Relaxed structures: TiMnCoGa

One point defect at a time was put into TiMnCoGa: Co-on-Ti antisite; Ga-on-Ti antisite. The perfect cell has 32 atoms. Its lattice was held, and the atoms relaxed.

TiMnCoGa (F-43m), spin-polarized, relaxed in r2SCAN (VASP) (doubtful):
{"group": "F-43m", "cell": {"a": 6.003}, "sites": [["Co", "4c", 0.25, 0.25, 0.25], ["Ga", "4b", 0, 0, 0.5], ["Mn", "4d", 0.25, 0.25, 0.75], ["Ti", "4a", 0, 0, 0]]}

A neutral Co-on-Ti antisite in TiMnCoGa (F-43m), 32-atom cell, spin-polarized, relaxed in r2SCAN (VASP) (doubtful):
{"group": "F-43m", "cell": {"a": 12.006}, "sites": [["Co", "4a", 0, 0, 0], ["Co", "16e", 0.1241, 0.1241, 0.3759], ["Co", "16e", 0.1262, 0.1262, 0.8738], ["Ga", "4c", 0.25, 0.25, 0.25], ["Ga", "4d", 0.25, 0.25, 0.75], ["Ga", "24f", 0, 0, 0.2533], ["Mn", "16e", 0.1172, 0.1172, 0.1172], ["Mn", "16e", 0.1271, 0.1271, 0.6271], ["Ti", "4b", 0, 0, 0.5], ["Ti", "24g", 0.0038, 0.25, 0.25]]}

A neutral Co-on-Ti antisite in TiMnCoGa (F-43m), 32-atom cell, spin-polarized, relaxed in PBEsol (VASP):
{"group": "F-43m", "cell": {"a": 11.56}, "sites": [["Co", "4a", 0, 0, 0], ["Co", "16e", 0.125, 0.125, 0.375], ["Co", "16e", 0.1252, 0.1252, 0.8748], ["Ga", "4c", 0.25, 0.25, 0.25], ["Ga", "4d", 0.25, 0.25, 0.75], ["Ga", "24f", 0, 0, 0.2511], ["Mn", "16e", 0.1182, 0.1182, 0.1182], ["Mn", "16e", 0.1251, 0.1251, 0.6251], ["Ti", "4b", 0, 0, 0.5], ["Ti", "24g", 0.001, 0.25, 0.25]]}

A neutral Ga-on-Ti antisite in TiMnCoGa (F-43m), 32-atom cell, spin-polarized, relaxed in r2SCAN (VASP) (doubtful):
{"group": "F-43m", "cell": {"a": 12.006}, "sites": [["Co", "16e", 0.1249, 0.1249, 0.8751], ["Co", "16e", 0.1258, 0.1258, 0.3742], ["Ga", "4a", 0, 0, 0], ["Ga", "4c", 0.25, 0.25, 0.25], ["Ga", "4d", 0.25, 0.25, 0.75], ["Ga", "24f", 0, 0, 0.2564], ["Mn", "16e", 0.1193, 0.1193, 0.1193], ["Mn", "16e", 0.1272, 0.1272, 0.6272], ["Ti", "4b", 0, 0, 0.5], ["Ti", "24g", 0.0035, 0.25, 0.25]]}

A neutral Ga-on-Ti antisite in TiMnCoGa (F-43m), 32-atom cell, spin-polarized, relaxed in PBEsol (VASP):
{"group": "F-43m", "cell": {"a": 11.56}, "sites": [["Co", "16e", 0.1227, 0.1227, 0.8773], ["Co", "16e", 0.1265, 0.1265, 0.3735], ["Ga", "4a", 0, 0, 0], ["Ga", "4c", 0.25, 0.25, 0.25], ["Ga", "4d", 0.25, 0.25, 0.75], ["Ga", "24f", 0, 0, 0.2559], ["Mn", "16e", 0.1223, 0.1223, 0.1223], ["Mn", "16e", 0.1252, 0.1252, 0.6252], ["Ti", "4b", 0, 0, 0.5], ["Ti", "24g", 0.0029, 0.25, 0.75]]}
